Crystal record: La2RhAu (R3m)

This crystal was derived from La2PtAu (R3m) by replacing Pt by Rh.

We optimised the atoms and lattice with plane-wave r2SCAN in our DFT code, keeping the symmetry. For comparison we relaxed it with the hybrid HSE06 (our DFT code).

Computing times, on virtual CPUs of a shared AMD EPYC server
Method | k-points | One run
r2SCAN (our DFT code) | 10×10×10 | 81 s on 1 CPU
LAK (VASP) | 10×10×10 | not given
MS-PBEl (VASP) | 10×10×10 | not given
HSE06 (our DFT code) | 8×8×8 | 45 s on 6 CPUs
One run is the wall time to compute the 4-atom cell from scratch, at fixed geometry with those k-points, plus any analysis of its bands, orbitals and charges, which differs between methods.

The plasma energy is the unscreened one, from the bands' slopes on the Fermi surface, which was sampled on a fine grid of its own, and not on the k-mesh. It is not the plasmon's energy, which is shifted by transitions between bands. Among metals that have been measured, Drude fits to optical data mostly come within 10% of such values for simple and noble metals. They are up to about 40% lower for transition metals and their compounds, and lower still for strongly correlated ones. The mean over directions is a root mean square. Spin-orbit coupling can matter with Au: in tests on metals with 5d elements, it lowered the plasma energy by 5% typically and 17% at most. The resistivity is only the part that phonons cause in a perfect, ordered crystal, by the Boltzmann equation with harmonic phonons and no thermal expansion. In tests, half of 74 compounds measured 1.1 to 2 times r2SCAN's value, or 1.2 to 2.1 times PBEsol's, in part from their defects. A quarter measured more, carbides often several times as much, and a few about a third less than was computed. Spin-orbit coupling is left out, and can matter with Au: in tests with Ta, W, Re, Ir and Pt, leaving it out put the resistivity 4 to 36% low. The mean over directions is the inverse of the mean conductivity, and is near a polycrystal's value. HSE06 tends to make a metal's bands too wide and its moments too large, so a GGA is often nearer to measurement.

Method | Formation energy (eV/atom) | Volume per atom (Å³) | Resistivity from phonons at 300 K (mean over directions), in μΩ cm | Drude plasma energy (mean over directions), in eV
r2SCAN | −0.804 | 27.89 | 62.5 | 2.53
HSE06 | −0.823 | 27.98 | n/a | n/a

It has no band gap in r2SCAN. It has none in HSE06 either. LAK in the program VASP disagrees on the volume per atom, giving 30.15 Å³. LDA+SOC in the program VASP disagrees on the volume per atom, giving 25.87 Å³.

At 0 K, r2SCAN finds no imaginary vibration in a supercell of 256 atoms.

The crystal is trigonal (R3m). Its primitive cell in extended XYZ format, in Å:
4
Lattice="2.0934 3.626 0 -2.0934 3.626 0 0 -2.4173 7.3476" pbc="T T T"
La 0 0 0.069
La 0 4.835 3.256
Rh 0 2.417 1.684
Au 0 2.417 5.313